Relaxed structures: Sc5SnSe4

In Sc5SnSe4, a fraction x of the Sn atoms was replaced by Si. Every composition used one cell of 20 atoms with 2 of these sites, and the atoms and the lattice relaxed.

Sc5SnSe4 (I4/m), relaxed in r2SCAN (VASP):
{"group": "I4/m", "cell": {"a": 8.799, "c": 5.562}, "sites": [["Sc", "2a", 0, 0, 0], ["Sc", "8h", 0.1006, 0.6953, 0.5], ["Se", "8h", 0.1015, 0.6991, 0], ["Sn", "2b", 0, 0, 0.5]]}

Sc5SnSe4 (I4/m), relaxed in PBEsol (VASP):
{"group": "I4/m", "cell": {"a": 8.68, "c": 5.491}, "sites": [["Sc", "2a", 0, 0, 0], ["Sc", "8h", 0.0997, 0.6918, 0.5], ["Se", "8h", 0.1031, 0.7007, 0], ["Sn", "2b", 0, 0, 0.5]]}

Sc10SnSiSe8 (P4/m), relaxed in PBEsol (VASP):
{"group": "P4/m", "cell": {"a": 8.629, "c": 5.435}, "sites": [["Sc", "1a", 0, 0, 0], ["Sc", "1d", 0.5, 0.5, 0.5], ["Sc", "4j", 0.1911, 0.6042, 0], ["Sc", "4k", 0.0941, 0.2865, 0.5], ["Se", "4j", 0.104, 0.3004, 0], ["Se", "4k", 0.1979, 0.5958, 0.5], ["Si", "1b", 0, 0, 0.5], ["Sn", "1c", 0.5, 0.5, 0]]}

Sc5SiSe4 (I4/m), relaxed in r2SCAN (VASP):
{"group": "I4/m", "cell": {"a": 8.69, "c": 5.447}, "sites": [["Sc", "2a", 0, 0, 0], ["Sc", "8h", 0.0943, 0.7152, 0.5], ["Se", "8h", 0.0967, 0.6976, 0], ["Si", "2b", 0, 0, 0.5]]}

Sc5SiSe4 (I4/m), relaxed in PBEsol (VASP):
{"group": "I4/m", "cell": {"a": 8.571, "c": 5.381}, "sites": [["Sc", "2a", 0, 0, 0], ["Sc", "8h", 0.096, 0.7116, 0.5], ["Se", "8h", 0.0969, 0.698, 0], ["Si", "2b", 0, 0, 0.5]]}
